Relaxed structures: Si3C2Ge

Hydrostatic pressure was applied to Si3C2Ge. The atoms and the lattice relaxed at each pressure.

Si3C2Ge (P3m1), unstable to distortion according to a learned potential, relaxed in rev-vdW-DF2 (VASP):
{"group": "P3m1", "cell": {"a": 3.035, "c": 20.848}, "sites": [["C", "1a", 0, 0, 0.5477], ["C", "1b", "1/3", "2/3", 0.1602], ["C", "1b", "1/3", "2/3", 0.6692], ["C", "1c", "2/3", "1/3", 0.7907], ["Ge", "1a", 0, 0, 0.0077], ["Ge", "1c", "2/3", "1/3", 0.3962], ["Si", "1a", 0, 0, 0.13], ["Si", "1a", 0, 0, 0.6382], ["Si", "1b", "1/3", "2/3", 0.2519], ["Si", "1b", "1/3", "2/3", 0.7598], ["Si", "1c", "2/3", "1/3", 0.5163], ["Si", "1c", "2/3", "1/3", 0.8821]]}

Si3C2Ge (P3m1), at 2 GPa, relaxed in rev-vdW-DF2 (VASP):
{"group": "P3m1", "cell": {"a": 3.019, "c": 20.547}, "sites": [["C", "1a", 0, 0, 0.5445], ["C", "1b", "1/3", "2/3", 0.164], ["C", "1b", "1/3", "2/3", 0.6676], ["C", "1c", "2/3", "1/3", 0.7906], ["Ge", "1a", 0, 0, 0.0101], ["Ge", "1c", "2/3", "1/3", 0.3916], ["Si", "1a", 0, 0, 0.1333], ["Si", "1a", 0, 0, 0.6362], ["Si", "1b", "1/3", "2/3", 0.257], ["Si", "1b", "1/3", "2/3", 0.7593], ["Si", "1c", "2/3", "1/3", 0.5127], ["Si", "1c", "2/3", "1/3", 0.883]]}

Si3C2Ge (P3m1), at 4 GPa, relaxed in rev-vdW-DF2 (VASP):
{"group": "P3m1", "cell": {"a": 3.005, "c": 20.352}, "sites": [["C", "1a", 0, 0, 0.5433], ["C", "1b", "1/3", "2/3", 0.1651], ["C", "1b", "1/3", "2/3", 0.6672], ["C", "1c", "2/3", "1/3", 0.7911], ["Ge", "1a", 0, 0, 0.0105], ["Ge", "1c", "2/3", "1/3", 0.3897], ["Si", "1a", 0, 0, 0.1341], ["Si", "1a", 0, 0, 0.6355], ["Si", "1b", "1/3", "2/3", 0.2588], ["Si", "1b", "1/3", "2/3", 0.7595], ["Si", "1c", "2/3", "1/3", 0.5111], ["Si", "1c", "2/3", "1/3", 0.8841]]}

Si3C2Ge (P3m1), at 6 GPa, relaxed in rev-vdW-DF2 (VASP):
{"group": "P3m1", "cell": {"a": 2.991, "c": 20.192}, "sites": [["C", "1a", 0, 0, 0.5424], ["C", "1b", "1/3", "2/3", 0.1657], ["C", "1b", "1/3", "2/3", 0.6671], ["C", "1c", "2/3", "1/3", 0.7916], ["Ge", "1a", 0, 0, 0.0106], ["Ge", "1c", "2/3", "1/3", 0.3882], ["Si", "1a", 0, 0, 0.1344], ["Si", "1a", 0, 0, 0.6351], ["Si", "1b", "1/3", "2/3", 0.2599], ["Si", "1b", "1/3", "2/3", 0.7598], ["Si", "1c", "2/3", "1/3", 0.51], ["Si", "1c", "2/3", "1/3", 0.8851]]}
